Relaxed structures: Li7Nb12O24

In Li7Nb12O24, every O atom was replaced by C, N or S. Each began in the structure of Li7Nb12O24, and the atoms and the lattice relaxed within its symmetry.

Li7Nb12O24 (P-1), relaxed in PBEsol (our DFT code):
{"group": "P-1", "cell": {"a": 5.057, "b": 8.771, "c": 10.826, "alpha": 82.24, "beta": 76.95, "gamma": 90.0}, "sites": [["Li", "1b", 0, 0, 0.5], ["Li", "2i", 0.0016, 0.3338, 0.4992], ["Li", "2i", 0.2566, 0.0836, 0.9993], ["Li", "2i", 0.2566, 0.4166, 0.9993], ["Nb", "2i", 0.0363, 0.4552, 0.7533], ["Nb", "2i", 0.0363, 0.127, 0.7533], ["Nb", "2i", 0.0425, 0.7912, 0.7531], ["Nb", "2i", 0.4578, 0.7079, 0.2523], ["Nb", "2i", 0.4652, 0.0432, 0.2527], ["Nb", "2i", 0.4653, 0.3726, 0.2526], ["O", "2i", 0.1433, 0.6004, 0.8716], ["O", "2i", 0.1434, 0.9424, 0.8715], ["O", "2i", 0.1583, 0.2714, 0.8717], ["O", "2i", 0.2259, 0.1885, 0.3694], ["O", "2i", 0.2289, 0.5205, 0.3694], ["O", "2i", 0.229, 0.8563, 0.3694], ["O", "2i", 0.2486, 0.6429, 0.636], ["O", "2i", 0.2487, 0.9785, 0.6359], ["O", "2i", 0.2528, 0.3107, 0.6359], ["O", "2i", 0.3472, 0.2281, 0.1313], ["O", "2i", 0.36, 0.8999, 0.1311], ["O", "2i", 0.36, 0.5564, 0.1311]]}

Li7Nb12O24 (P-1), relaxed in SG4 (VASP):
{"group": "P-1", "cell": {"a": 5.051, "b": 8.761, "c": 10.846, "alpha": 82.26, "beta": 76.98, "gamma": 90.0}, "sites": [["Li", "1b", 0, 0, 0.5], ["Li", "2i", 0.0013, 0.3337, 0.4992], ["Li", "2i", 0.2562, 0.0834, 0.9994], ["Li", "2i", 0.2563, 0.4167, 0.9994], ["Nb", "2i", 0.0363, 0.1269, 0.7534], ["Nb", "2i", 0.0363, 0.4551, 0.7535], ["Nb", "2i", 0.0425, 0.7911, 0.7533], ["Nb", "2i", 0.4579, 0.7081, 0.2521], ["Nb", "2i", 0.4652, 0.0433, 0.2524], ["Nb", "2i", 0.4653, 0.3727, 0.2524], ["O", "2i", 0.1434, 0.6004, 0.8716], ["O", "2i", 0.1434, 0.9422, 0.8716], ["O", "2i", 0.158, 0.2713, 0.8717], ["O", "2i", 0.2262, 0.1887, 0.369], ["O", "2i", 0.2292, 0.5207, 0.3691], ["O", "2i", 0.2293, 0.8564, 0.3691], ["O", "2i", 0.2487, 0.6427, 0.6363], ["O", "2i", 0.2488, 0.9784, 0.6362], ["O", "2i", 0.2529, 0.3106, 0.6362], ["O", "2i", 0.3473, 0.2282, 0.1312], ["O", "2i", 0.3598, 0.8999, 0.1311], ["O", "2i", 0.3598, 0.5566, 0.131]]}

Li7Nb12O24 (P-1), relaxed in r2SCAN (our DFT code):
{"group": "P-1", "cell": {"a": 5.082, "b": 8.809, "c": 10.846, "alpha": 82.22, "beta": 76.86, "gamma": 89.99}, "sites": [["Li", "1b", 0, 0, 0.5], ["Li", "2i", 0.0026, 0.3341, 0.4987], ["Li", "2i", 0.2583, 0.4166, 0.9997], ["Li", "2i", 0.2583, 0.0834, 0.9996], ["Nb", "2i", 0.0368, 0.1291, 0.7532], ["Nb", "2i", 0.0371, 0.453, 0.7533], ["Nb", "2i", 0.0452, 0.7913, 0.7528], ["Nb", "2i", 0.4542, 0.7079, 0.2522], ["Nb", "2i", 0.4677, 0.0437, 0.2531], ["Nb", "2i", 0.4682, 0.3721, 0.253], ["O", "2i", 0.1415, 0.6003, 0.8716], ["O", "2i", 0.1418, 0.9425, 0.8715], ["O", "2i", 0.1601, 0.2712, 0.8721], ["O", "2i", 0.224, 0.1886, 0.3697], ["O", "2i", 0.2265, 0.5196, 0.3698], ["O", "2i", 0.2267, 0.857, 0.3698], ["O", "2i", 0.247, 0.6431, 0.6356], ["O", "2i", 0.2474, 0.9783, 0.6355], ["O", "2i", 0.2542, 0.3107, 0.6354], ["O", "2i", 0.3451, 0.2282, 0.1315], ["O", "2i", 0.3595, 0.5548, 0.1308], ["O", "2i", 0.3596, 0.9016, 0.1308]]}

Li7Nb12N24 (P-1), relaxed in SG4 (VASP):
{"group": "P-1", "cell": {"a": 5.25, "b": 9.228, "c": 10.686, "alpha": 96.03, "beta": 99.8, "gamma": 90.27}, "sites": [["Li", "1b", 0, 0, 0.5], ["Li", "2i", 0.0078, 0.3263, 0.4856], ["Li", "2i", 0.3111, 0.0867, 0.0068], ["Li", "2i", 0.3939, 0.3715, 0.9966], ["N", "2i", 0.1596, 0.9542, 0.1236], ["N", "2i", 0.1666, 0.2792, 0.1162], ["N", "2i", 0.2119, 0.6369, 0.3127], ["N", "2i", 0.2145, 0.6229, 0.1701], ["N", "2i", 0.2225, 0.9797, 0.3482], ["N", "2i", 0.2273, 0.3075, 0.3451], ["N", "2i", 0.2368, 0.5253, 0.6287], ["N", "2i", 0.2369, 0.1853, 0.6235], ["N", "2i", 0.2528, 0.8513, 0.6269], ["N", "2i", 0.3352, 0.5401, 0.8601], ["N", "2i", 0.3379, 0.2085, 0.8509], ["N", "2i", 0.347, 0.8876, 0.8546], ["Nb", "2i", 0.0207, 0.446, 0.2114], ["Nb", "2i", 0.021, 0.1282, 0.2131], ["Nb", "2i", 0.0232, 0.808, 0.2178], ["Nb", "2i", 0.4133, 0.3645, 0.7114], ["Nb", "2i", 0.4517, 0.0291, 0.7139], ["Nb", "2i", 0.4537, 0.7003, 0.72]]}

Li7Nb12N24 (P-1), relaxed in r2SCAN (our DFT code):
{"group": "P-1", "cell": {"a": 5.284, "b": 9.302, "c": 10.801, "alpha": 95.8, "beta": 99.92, "gamma": 90.32}, "sites": [["Li", "1b", 0, 0, 0.5], ["Li", "2i", 0.0154, 0.3258, 0.4852], ["Li", "2i", 0.3138, 0.0881, 0.0083], ["Li", "2i", 0.3994, 0.3696, 0.9973], ["N", "2i", 0.1535, 0.9563, 0.1227], ["N", "2i", 0.1636, 0.2805, 0.1157], ["N", "2i", 0.2103, 0.637, 0.3103], ["N", "2i", 0.2123, 0.6241, 0.1691], ["N", "2i", 0.221, 0.9794, 0.3465], ["N", "2i", 0.2237, 0.3074, 0.3437], ["N", "2i", 0.2429, 0.1861, 0.6238], ["N", "2i", 0.2438, 0.5243, 0.6288], ["N", "2i", 0.26, 0.8512, 0.6242], ["N", "2i", 0.3325, 0.5378, 0.8604], ["N", "2i", 0.3354, 0.2071, 0.8512], ["N", "2i", 0.3471, 0.8857, 0.8518], ["Nb", "2i", 0.0194, 0.1291, 0.211], ["Nb", "2i", 0.0198, 0.4466, 0.2093], ["Nb", "2i", 0.0224, 0.8089, 0.2159], ["Nb", "2i", 0.415, 0.3639, 0.7123], ["Nb", "2i", 0.4522, 0.0282, 0.7116], ["Nb", "2i", 0.4552, 0.6998, 0.7164]]}

Li7Nb12N24 (P-1), relaxed in HSE06 (our DFT code):
{"group": "P-1", "cell": {"a": 5.249, "b": 9.268, "c": 10.893, "alpha": 95.27, "beta": 100.16, "gamma": 90.27}, "sites": [["Li", "1b", 0, 0, 0.5], ["Li", "2i", 0.0226, 0.3222, 0.4821], ["Li", "2i", 0.3123, 0.0895, 0.0096], ["Li", "2i", 0.401, 0.3685, 0.9975], ["N", "2i", 0.1564, 0.9568, 0.1251], ["N", "2i", 0.1662, 0.2807, 0.1176], ["N", "2i", 0.2116, 0.6346, 0.3073], ["N", "2i", 0.2132, 0.6239, 0.1695], ["N", "2i", 0.2239, 0.9771, 0.3453], ["N", "2i", 0.2264, 0.3056, 0.3421], ["N", "2i", 0.2409, 0.1893, 0.6266], ["N", "2i", 0.2427, 0.5267, 0.6319], ["N", "2i", 0.2577, 0.8545, 0.6274], ["N", "2i", 0.332, 0.5386, 0.8601], ["N", "2i", 0.3333, 0.2076, 0.8511], ["N", "2i", 0.3453, 0.8853, 0.851], ["Nb", "2i", 0.0209, 0.1282, 0.211], ["Nb", "2i", 0.021, 0.4457, 0.2085], ["Nb", "2i", 0.0235, 0.808, 0.2162], ["Nb", "2i", 0.4129, 0.3659, 0.7141], ["Nb", "2i", 0.4508, 0.03, 0.7126], ["Nb", "2i", 0.4544, 0.7013, 0.7179]]}

Li7Nb12S24 (P-1), relaxed in SG4 (VASP):
{"group": "P-1", "cell": {"a": 5.73, "b": 9.946, "c": 13.243, "alpha": 97.19, "beta": 102.38, "gamma": 90.0}, "sites": [["Li", "1b", 0, 0, 0.5], ["Li", "2i", 0.0003, 0.6668, 0.5001], ["Li", "2i", 0.2509, 0.4166, 0.9995], ["Li", "2i", 0.251, 0.0832, 0.9995], ["Nb", "2i", 0.0419, 0.4581, 0.2495], ["Nb", "2i", 0.042, 0.125, 0.2495], ["Nb", "2i", 0.0423, 0.7916, 0.2495], ["Nb", "2i", 0.4601, 0.7083, 0.7495], ["Nb", "2i", 0.4604, 0.3748, 0.7495], ["Nb", "2i", 0.4604, 0.0417, 0.7495], ["S", "2i", 0.1466, 0.2714, 0.1281], ["S", "2i", 0.1484, 0.9374, 0.1281], ["S", "2i", 0.1484, 0.6053, 0.1281], ["S", "2i", 0.233, 0.5215, 0.6289], ["S", "2i", 0.233, 0.8549, 0.629], ["S", "2i", 0.2331, 0.1882, 0.6289], ["S", "2i", 0.2672, 0.6451, 0.3703], ["S", "2i", 0.2672, 0.9783, 0.3703], ["S", "2i", 0.2672, 0.3117, 0.3703], ["S", "2i", 0.3528, 0.8946, 0.8708], ["S", "2i", 0.3528, 0.5624, 0.8708], ["S", "2i", 0.3546, 0.2285, 0.8708]]}

Li7Nb12S24 (P-1), relaxed in r2SCAN (our DFT code):
{"group": "P-1", "cell": {"a": 5.827, "b": 10.116, "c": 13.412, "alpha": 82.78, "beta": 77.49, "gamma": 89.99}, "sites": [["Li", "1b", 0, 0, 0.5], ["Li", "2i", 0.0001, 0.3333, 0.5002], ["Li", "2i", 0.2518, 0.0833, 0.0006], ["Li", "2i", 0.2518, 0.4164, 0.0006], ["Nb", "2i", 0.043, 0.1252, 0.7508], ["Nb", "2i", 0.043, 0.4578, 0.7508], ["Nb", "2i", 0.0442, 0.7915, 0.7507], ["Nb", "2i", 0.4596, 0.7082, 0.2506], ["Nb", "2i", 0.4607, 0.3745, 0.2507], ["Nb", "2i", 0.4607, 0.0419, 0.2507], ["S", "2i", 0.1487, 0.9383, 0.8708], ["S", "2i", 0.1487, 0.6047, 0.8708], ["S", "2i", 0.149, 0.2715, 0.8709], ["S", "2i", 0.2312, 0.1884, 0.3695], ["S", "2i", 0.2316, 0.5216, 0.3694], ["S", "2i", 0.2316, 0.8552, 0.3694], ["S", "2i", 0.2658, 0.6445, 0.6316], ["S", "2i", 0.2658, 0.9783, 0.6316], ["S", "2i", 0.2664, 0.3114, 0.6317], ["S", "2i", 0.352, 0.2282, 0.1309], ["S", "2i", 0.3525, 0.5613, 0.1308], ["S", "2i", 0.3525, 0.8951, 0.1308]]}

Li7Nb12S24 (P-1), relaxed in HSE06 (our DFT code):
{"group": "P-1", "cell": {"a": 5.781, "b": 10.044, "c": 13.424, "alpha": 82.83, "beta": 77.57, "gamma": 89.99}, "sites": [["Li", "1f", 0.5, 0, 0.5], ["Li", "2i", 0.2533, 0.5836, 0.9994], ["Li", "2i", 0.2533, 0.9166, 0.9994], ["Li", "2i", 0.4999, 0.3333, 0.5004], ["Nb", "2i", 0.2039, 0.7915, 0.7511], ["Nb", "2i", 0.2053, 0.1255, 0.7512], ["Nb", "2i", 0.2053, 0.4575, 0.7512], ["Nb", "2i", 0.2882, 0.3745, 0.2504], ["Nb", "2i", 0.2883, 0.0421, 0.2504], ["Nb", "2i", 0.2899, 0.7083, 0.2503], ["S", "2i", 0.0191, 0.3952, 0.1295], ["S", "2i", 0.0191, 0.0616, 0.1295], ["S", "2i", 0.0198, 0.7284, 0.1294], ["S", "2i", 0.1013, 0.3113, 0.6327], ["S", "2i", 0.1023, 0.9782, 0.6327], ["S", "2i", 0.1023, 0.6444, 0.6326], ["S", "2i", 0.4001, 0.5217, 0.3683], ["S", "2i", 0.4001, 0.8555, 0.3683], ["S", "2i", 0.4006, 0.1887, 0.3683], ["S", "2i", 0.4832, 0.7719, 0.8685], ["S", "2i", 0.4837, 0.1049, 0.8686], ["S", "2i", 0.4837, 0.4388, 0.8686]]}

Li7Nb12N24 (P-1), held on the lattice of Li7Nb12O24, relaxed in PBEsol (our DFT code):
{"group": "P-1", "cell": {"a": 5.057, "b": 8.77, "c": 10.826, "alpha": 97.76, "beta": 103.05, "gamma": 90.01}, "sites": [["Li", "1b", 0, 0, 0.5], ["Li", "2i", 0.0243, 0.3325, 0.4827], ["Li", "2i", 0.2917, 0.0813, 0.0046], ["Li", "2i", 0.3733, 0.373, 0.9945], ["N", "2i", 0.1553, 0.9507, 0.1208], ["N", "2i", 0.166, 0.2779, 0.1114], ["N", "2i", 0.207, 0.6256, 0.1663], ["N", "2i", 0.2099, 0.5167, 0.6259], ["N", "2i", 0.2148, 0.6422, 0.3135], ["N", "2i", 0.2173, 0.1749, 0.6181], ["N", "2i", 0.2244, 0.9913, 0.353], ["N", "2i", 0.2323, 0.8419, 0.622], ["N", "2i", 0.2351, 0.3161, 0.347], ["N", "2i", 0.3566, 0.5388, 0.8618], ["N", "2i", 0.3584, 0.2067, 0.8516], ["N", "2i", 0.3616, 0.8874, 0.8563], ["Nb", "2i", 0.0163, 0.447, 0.2081], ["Nb", "2i", 0.0178, 0.8135, 0.2222], ["Nb", "2i", 0.0217, 0.1313, 0.2124], ["Nb", "2i", 0.4093, 0.3589, 0.7118], ["Nb", "2i", 0.449, 0.6941, 0.7214], ["Nb", "2i", 0.451, 0.0228, 0.7124]]}

Li7Nb12N24 (P-1), held on the lattice of Li7Nb12O24, relaxed in SG4 (VASP):
{"group": "P-1", "cell": {"a": 5.051, "b": 8.761, "c": 10.846, "alpha": 97.73, "beta": 103.02, "gamma": 90.0}, "sites": [["Li", "1b", 0, 0, 0.5], ["Li", "2i", 0.0239, 0.3324, 0.4828], ["Li", "2i", 0.2901, 0.0811, 0.0044], ["Li", "2i", 0.3722, 0.3732, 0.9947], ["N", "2i", 0.1548, 0.9506, 0.121], ["N", "2i", 0.165, 0.2779, 0.1116], ["N", "2i", 0.2062, 0.6254, 0.1657], ["N", "2i", 0.2103, 0.5167, 0.6264], ["N", "2i", 0.2149, 0.6424, 0.3138], ["N", "2i", 0.2177, 0.175, 0.6188], ["N", "2i", 0.2243, 0.9911, 0.3526], ["N", "2i", 0.2325, 0.842, 0.6228], ["N", "2i", 0.235, 0.3162, 0.3469], ["N", "2i", 0.3568, 0.5388, 0.8616], ["N", "2i", 0.3589, 0.2067, 0.8516], ["N", "2i", 0.362, 0.8871, 0.8565], ["Nb", "2i", 0.0165, 0.4472, 0.2086], ["Nb", "2i", 0.0179, 0.8133, 0.2223], ["Nb", "2i", 0.0216, 0.1313, 0.2126], ["Nb", "2i", 0.4098, 0.359, 0.7125], ["Nb", "2i", 0.4494, 0.6942, 0.7219], ["Nb", "2i", 0.4513, 0.0228, 0.713]]}

Li7Nb12N24 (P-1), held on the lattice of Li7Nb12O24, relaxed in r2SCAN (our DFT code):
{"group": "P-1", "cell": {"a": 5.08, "b": 8.81, "c": 10.848, "alpha": 82.22, "beta": 76.83, "gamma": 90.0}, "sites": [["Li", "1b", 0, 0, 0.5], ["Li", "2i", 0.0264, 0.3331, 0.5173], ["Li", "2i", 0.2975, 0.083, 0.9944], ["Li", "2i", 0.3799, 0.3714, 0.0047], ["N", "2i", 0.1517, 0.9515, 0.8808], ["N", "2i", 0.1634, 0.2794, 0.89], ["N", "2i", 0.2062, 0.6258, 0.835], ["N", "2i", 0.2143, 0.6428, 0.6868], ["N", "2i", 0.2167, 0.5148, 0.376], ["N", "2i", 0.222, 0.9913, 0.6491], ["N", "2i", 0.222, 0.1745, 0.3826], ["N", "2i", 0.2307, 0.3159, 0.6542], ["N", "2i", 0.2396, 0.8406, 0.3817], ["N", "2i", 0.3536, 0.5372, 0.1383], ["N", "2i", 0.3563, 0.2056, 0.1481], ["N", "2i", 0.3611, 0.8853, 0.1456], ["Nb", "2i", 0.0164, 0.4478, 0.7929], ["Nb", "2i", 0.0177, 0.8135, 0.7797], ["Nb", "2i", 0.0206, 0.1319, 0.7904], ["Nb", "2i", 0.4104, 0.3579, 0.2879], ["Nb", "2i", 0.4492, 0.693, 0.282], ["Nb", "2i", 0.4504, 0.0217, 0.2894]]}

Li7Nb12N24 (P-1), held on the lattice of Li7Nb12O24, relaxed in HSE06 (our DFT code):
{"group": "P-1", "cell": {"a": 5.055, "b": 8.777, "c": 10.898, "alpha": 82.3, "beta": 76.87, "gamma": 89.99}, "sites": [["Li", "1b", 0, 0, 0.5], ["Li", "2i", 0.0293, 0.3334, 0.519], ["Li", "2i", 0.2977, 0.0832, 0.994], ["Li", "2i", 0.3871, 0.3687, 0.0046], ["N", "2i", 0.1535, 0.9527, 0.8798], ["N", "2i", 0.165, 0.2803, 0.8891], ["N", "2i", 0.2099, 0.627, 0.8335], ["N", "2i", 0.2152, 0.5142, 0.3741], ["N", "2i", 0.2159, 0.6433, 0.6892], ["N", "2i", 0.2202, 0.1737, 0.3806], ["N", "2i", 0.2232, 0.9919, 0.6518], ["N", "2i", 0.2317, 0.3165, 0.6564], ["N", "2i", 0.2388, 0.8401, 0.3797], ["N", "2i", 0.3525, 0.5367, 0.1391], ["N", "2i", 0.354, 0.2045, 0.1487], ["N", "2i", 0.3598, 0.8841, 0.146], ["Nb", "2i", 0.0175, 0.4488, 0.7939], ["Nb", "2i", 0.0188, 0.814, 0.7804], ["Nb", "2i", 0.0217, 0.1328, 0.7907], ["Nb", "2i", 0.4076, 0.357, 0.2877], ["Nb", "2i", 0.448, 0.0207, 0.2884], ["Nb", "2i", 0.448, 0.6921, 0.281]]}
